Crystal record: Cr3NiB6 (Amm2)

The starting structure is Materials Project mp-1226349.

VASP relaxed the atoms and the lattice in PBE, with PBE PAW potentials (B, Cr_pv, Ni_pv), a 520 eV cutoff, Gaussian smearing of 0.1 eV and 6×6×3 k-points along the computed cell's own vectors. The spins are collinear and spin–orbit coupling is left out, so no moment has an orbital part. An atom's moment is the part within a sphere round it, so the atoms' moments needn't add up to the cell's. In a test, such moments on V to Ni lay typically 0.2 to 0.4 μB from measured ordered moments. In a test, a search of spin orders like the one below ended with antiparallel spins for three in four known antiferromagnets, and with parallel ones for seven in eight ferromagnets.

Computing times, on virtual CPUs of a shared Intel Xeon server
Method | k-points | Work | Runs | Total CPU time
PBE (VASP) | 6×6×3 | 1 cell of 20 atoms, relaxed | 10 | 3.7 h
A total includes any relaxation, mostly from another method's geometry, and further runs for band edges, spin states, other properties or references, whose cells and meshes can differ.

The PBE formation energy is against the pure elements, each relaxed by the same method, and has no fitted corrections. In a test on known compounds, such values lay typically 0.05 eV per atom from measured enthalpies, and over 0.18 in one case of ten. It doesn't show whether the crystal is stable against other compounds.

Property | Method and value
Net spin moment of the 20-atom cell | PBE gives 0.00 μB
Formation energy | PBE gives −0.368 eV/atom
Volume | PBE gives 7.82 Å³ per atom

In PBE the state given has antiparallel spins that cancel, and no gap or one of under 0.1 eV. Its spins started with sizes of 3 μB on some of the Cr. The cell was doubled to hold this order. The crystal was first relaxed from a start with parallel spins, and two other patterns of signs were then tried at that geometry. The lower lay 10 meV per atom of Cr below the first state, so it was relaxed in its turn and is the one given. The first had parallel spins, with a net moment of 2.19 μB for this cell. So small a difference leaves the true order open. The relaxation kept the symmetry of the atoms and their starting spins. Any distortions of under 0.02 Å were then averaged out.

The crystal is orthorhombic (Amm2). Its 20-atom cell in JSON:
{"lattice_angstrom": [[2.9573, -2.9603, 0.0], [2.9573, 2.9603, 0.0], [0.0, 1.4802, 8.9309]], "species": ["B", "B", "B", "B", "B", "B", "B", "B", "B", "B", "B", "B", "Cr", "Cr", "Cr", "Cr", "Cr", "Cr", "Ni", "Ni"], "fractional": [[0.7379, 0.2621, 0.9515], [0.5121, 0.9879, 0.0485], [0.8375, 0.1625, 0.35], [0.4127, 0.0873, 0.6509], [0.6894, 0.3106, 0.7576], [0.5605, 0.9395, 0.2421], [0.2379, 0.7621, 0.9515], [0.0121, 0.4879, 0.0485], [0.3375, 0.6625, 0.35], [0.9127, 0.5873, 0.6509], [0.1894, 0.8106, 0.7576], [0.0605, 0.4395, 0.2421], [0.3516, 0.1484, 0.4065], [0.5358, 0.4642, 0.1433], [0.7138, 0.7862, 0.8554], [0.8516, 0.6484, 0.4065], [0.0358, 0.9642, 0.1433], [0.2138, 0.2862, 0.8554], [0.8985, 0.1015, 0.5942], [0.3985, 0.6015, 0.5942]]}

Spin moments in μB, in the same order of atoms:
PBE: 0.00 0.00 0.00 0.00 0.00 0.00 0.00 0.00 0.00 0.00 0.00 0.00 0.09 0.00 1.04 −0.09 0.00 −1.04 0.00 0.00